Relaxed structures: Ta4N5

In Ta4N5, every N atom was replaced by C, O, P or As. Each began in the structure of Ta4N5, and the atoms and the lattice relaxed within its symmetry.

Ta4C5 (I4/m), relaxed in r2SCAN (VASP):
{"group": "I4/m", "cell": {"a": 7.053, "c": 4.374}, "sites": [["C", "2a", 0, 0, 0], ["C", "8h", 0.1071, 0.3091, 0.5], ["Ta", "8h", 0.1049, 0.291, 0]]}

Ta4C5 (I4/m), relaxed in PBEsol (GPAW):
{"group": "I4/m", "cell": {"a": 6.987, "c": 4.365}, "sites": [["C", "2a", 0, 0, 0], ["C", "8h", 0.1035, 0.3048, 0.5], ["Ta", "8h", 0.1054, 0.2942, 0]]}

Ta4O5 (I4/m), unstable to distortion according to a learned potential, relaxed in PBEsol (GPAW):
{"group": "I4/m", "cell": {"a": 6.765, "c": 4.235}, "sites": [["O", "2a", 0, 0, 0], ["O", "8h", 0.1083, 0.2643, 0.5], ["Ta", "8h", 0.085, 0.3078, 0]]}

Ta4P5 (I4/m), relaxed in PBEsol (GPAW):
{"group": "I4/m", "cell": {"a": 7.766, "c": 4.912}, "sites": [["P", "2a", 0, 0, 0], ["P", "8h", 0.0943, 0.2679, 0.5], ["Ta", "8h", 0.0809, 0.3099, 0]]}

Ta4As5 (I4/m), unstable to distortion according to a learned potential, relaxed in r2SCAN (VASP):
{"group": "I4/m", "cell": {"a": 8.151, "c": 5.072}, "sites": [["As", "2a", 0, 0, 0], ["As", "8h", 0.0976, 0.2674, 0.5], ["Ta", "8h", 0.0746, 0.3166, 0]]}

Ta4As5 (I4/m), unstable to distortion according to a learned potential, relaxed in PBEsol (GPAW):
{"group": "I4/m", "cell": {"a": 8.066, "c": 5.025}, "sites": [["As", "2a", 0, 0, 0], ["As", "8h", 0.0983, 0.2598, 0.5], ["Ta", "8h", 0.0734, 0.3196, 0]]}

Ta4C5 (I4/m), held on the lattice of Ta4N5, relaxed in r2SCAN (VASP):
{"group": "I4/m", "cell": {"a": 6.872, "c": 4.275}, "sites": [["C", "2a", 0, 0, 0], ["C", "8h", 0.1029, 0.3034, 0.5], ["Ta", "8h", 0.1047, 0.2938, 0]]}

Ta4C5 (I4/m), held on the lattice of Ta4N5, relaxed in PBEsol (GPAW):
{"group": "I4/m", "cell": {"a": 6.825, "c": 4.263}, "sites": [["C", "2a", 0, 0, 0], ["C", "8h", 0.1007, 0.2995, 0.5], ["Ta", "8h", 0.1044, 0.2955, 0]]}
